Relaxed structures: Hf2TaGeO8

Hydrostatic pressure was applied to Hf2TaGeO8. The atoms and the lattice relaxed at each pressure.

Hf2TaGeO8 (Pmm2), unstable to distortion according to a learned potential, relaxed in PBEsol (VASP):
{"group": "Pmm2", "cell": {"a": 3.512, "b": 3.518, "c": 10.363}, "sites": [["Ge", "1a", 0, 0, 0.991], ["Hf", "1a", 0, 0, 0.5033], ["Hf", "1d", 0.5, 0.5, 0.7539], ["O", "1b", 0, 0.5, 0.099], ["O", "1b", 0, 0.5, 0.343], ["O", "1b", 0, 0.5, 0.5964], ["O", "1b", 0, 0.5, 0.8467], ["O", "1c", 0.5, 0, 0.1659], ["O", "1c", 0.5, 0, 0.4003], ["O", "1c", 0.5, 0, 0.6504], ["O", "1c", 0.5, 0, 0.9057], ["Ta", "1d", 0.5, 0.5, 0.2444]]}

Hf2TaGeO8 (Pmm2), at 1.5 GPa, relaxed in PBEsol (VASP):
{"group": "Pmm2", "cell": {"a": 3.506, "b": 3.51, "c": 10.316}, "sites": [["Ge", "1a", 0, 0, 0.9911], ["Hf", "1a", 0, 0, 0.5031], ["Hf", "1d", 0.5, 0.5, 0.754], ["O", "1b", 0, 0.5, 0.0993], ["O", "1b", 0, 0.5, 0.3439], ["O", "1b", 0, 0.5, 0.5973], ["O", "1b", 0, 0.5, 0.8478], ["O", "1c", 0.5, 0, 0.1646], ["O", "1c", 0.5, 0, 0.3994], ["O", "1c", 0.5, 0, 0.6498], ["O", "1c", 0.5, 0, 0.9054], ["Ta", "1d", 0.5, 0.5, 0.2443]]}

Hf2TaGeO8 (Pmm2), at 3 GPa, relaxed in PBEsol (VASP):
{"group": "Pmm2", "cell": {"a": 3.501, "b": 3.501, "c": 10.274}, "sites": [["Ge", "1a", 0, 0, 0.9912], ["Hf", "1a", 0, 0, 0.5029], ["Hf", "1d", 0.5, 0.5, 0.7541], ["O", "1b", 0, 0.5, 0.0997], ["O", "1b", 0, 0.5, 0.3447], ["O", "1b", 0, 0.5, 0.5981], ["O", "1b", 0, 0.5, 0.8487], ["O", "1c", 0.5, 0, 0.1634], ["O", "1c", 0.5, 0, 0.3986], ["O", "1c", 0.5, 0, 0.6492], ["O", "1c", 0.5, 0, 0.9053], ["Ta", "1d", 0.5, 0.5, 0.2441]]}

Hf2TaGeO8 (Pmm2), at 6 GPa, relaxed in PBEsol (VASP):
{"group": "Pmm2", "cell": {"a": 3.486, "b": 3.489, "c": 10.197}, "sites": [["Ge", "1a", 0, 0, 0.0086], ["Hf", "1a", 0, 0, 0.4973], ["Hf", "1d", 0.5, 0.5, 0.2458], ["O", "1b", 0, 0.5, 0.0951], ["O", "1b", 0, 0.5, 0.3518], ["O", "1b", 0, 0.5, 0.6029], ["O", "1b", 0, 0.5, 0.8388], ["O", "1c", 0.5, 0, 0.1496], ["O", "1c", 0.5, 0, 0.4004], ["O", "1c", 0.5, 0, 0.6538], ["O", "1c", 0.5, 0, 0.8996], ["Ta", "1d", 0.5, 0.5, 0.7561]]}
